Relaxed structures: HfZr2Ni3Al3

Films of HfZr2Ni3Al3 with (010) faces were cut to different thicknesses. Each has the bulk's composition, and bare surfaces. Indices refer to the conventional cell of the ordered crystal (Amm2). On the hexagonal axes of the simpler crystal in which Zr and Hf aren't told apart, (010) is of the type {10-10}. The in-plane lattice was held at the bulk's, and all atoms relaxed.

HfZr2Ni3Al3 (Amm2), relaxed in PBEsol (Quantum ESPRESSO):
{"group": "Amm2", "cell": {"a": 3.441, "b": 11.806, "c": 6.846}, "sites": [["Al", "2a", 0, 0, 0.7498], ["Al", "4d", 0, 0.1252, 0.1252], ["Hf", "2b", 0.5, 0, 0.408], ["Ni", "2b", 0.5, 0, 0.0023], ["Ni", "4d", 0, 0.1651, 0.4991], ["Zr", "4e", 0.5, 0.2044, 0.7956]]}

The (010) surface of HfZr2Ni3Al3 (Amm2), 5.9 Å film, relaxed in PBEsol (Quantum ESPRESSO):
9
Lattice="6.8468 0 0 0 3.4409 0 0 0 17.8308" pbc="T T F"
Zr 4.889 1.72 6.651
Ni 6.817 0 7.129
Al 2.523 0 7.325
Al 5.105 0 8.915
Hf 0.677 1.72 8.915
Ni 3.419 1.72 8.915
Al 2.523 0 10.506
Ni 6.817 0 10.702
Zr 4.889 1.72 11.18

The (010) surface of HfZr2Ni3Al3 (Amm2), 11.8 Å film, relaxed in PBEsol (Quantum ESPRESSO):
18
Lattice="6.8468 0 0 0 3.4409 0 0 0 23.7349" pbc="T T F"
Zr 4.899 1.72 6.643
Ni 6.803 0 7.121
Al 2.512 0 7.305
Hf 0.654 1.72 8.892
Ni 3.409 1.72 8.883
Al 5.124 0 8.967
Al 2.579 0 10.385
Ni 0.011 0 10.864
Zr 4.82 1.72 11.347
Zr 1.397 1.72 12.388
Ni 3.435 0 12.871
Al 6.002 0 13.349
Al 1.701 0 14.768
Hf 4.077 1.72 14.843
Ni 6.832 1.72 14.852
Al 5.935 0 16.429
Ni 3.38 0 16.614
Zr 1.475 1.72 17.092

The (010) surface of HfZr2Ni3Al3 (Amm2), 17.7 Å film, relaxed in PBEsol (Quantum ESPRESSO):
27
Lattice="6.8468 0 0 0 3.4409 0 0 0 29.639" pbc="T T F"
Zr 4.9 1.72 6.632
Ni 6.802 0 7.119
Al 2.513 0 7.308
Hf 0.651 1.72 8.889
Ni 3.409 1.72 8.884
Al 5.122 0 8.96
Al 2.571 0 10.383
Ni 0.005 0 10.872
Zr 4.812 1.72 11.331
Zr 1.407 1.72 12.393
Ni 3.436 0 12.875
Al 5.998 0 13.338
Al 1.716 0 14.819
Hf 4.06 1.72 14.819
Ni 6.83 1.72 14.819
Al 5.998 0 16.301
Ni 3.436 0 16.764
Zr 1.407 1.72 17.246
Zr 4.812 1.72 18.308
Ni 0.005 0 18.767
Al 2.571 0 19.256
Al 5.122 0 20.679
Hf 0.651 1.72 20.75
Ni 3.409 1.72 20.755
Al 2.513 0 22.331
Ni 6.802 0 22.52
Zr 4.9 1.72 23.007
